Relaxed structures: InAlTe3

In InAlTe3, every Te atom was replaced by S or Se. Each began in the structure of InAlTe3, and the atoms and the lattice relaxed within its symmetry.

InAlTe3 (Cm), relaxed in PBE+D3(BJ) (GPAW):
{"group": "Cm", "cell": {"a": 7.15, "b": 4.099, "c": 9.834, "beta": 90.22}, "sites": [["Al", "2a", 0.1623, 0.5, 0.1983], ["In", "2a", 0.3629, 0, 0.8036], ["Te", "2a", 0.1891, 0.5, 0.6447], ["Te", "2a", 0.3305, 0, 0.3358], ["Te", "2a", 0.4552, 0.5, 0.0176]]}

InAlS3 (Cm), relaxed in PBE+D3(BJ) (GPAW):
{"group": "Cm", "cell": {"a": 6.305, "b": 3.666, "c": 8.919, "beta": 90.31}, "sites": [["Al", "2a", 0.3213, 0, 0.2023], ["In", "2a", 0.1482, 0.5, 0.8061], ["S", "2a", 0.0555, 0, 0.0146], ["S", "2a", 0.1575, 0.5, 0.3187], ["S", "2a", 0.3175, 0, 0.6584]]}

InAlSe3 (Cm), relaxed in PBE+D3(BJ) (GPAW):
{"group": "Cm", "cell": {"a": 6.63, "b": 3.828, "c": 9.389, "beta": 90.01}, "sites": [["Al", "2a", 0.3255, 0, 0.2004], ["In", "2a", 0.143, 0.5, 0.8056], ["Se", "2a", 0.057, 0, 0.0145], ["Se", "2a", 0.1589, 0.5, 0.3242], ["Se", "2a", 0.3155, 0, 0.6552]]}
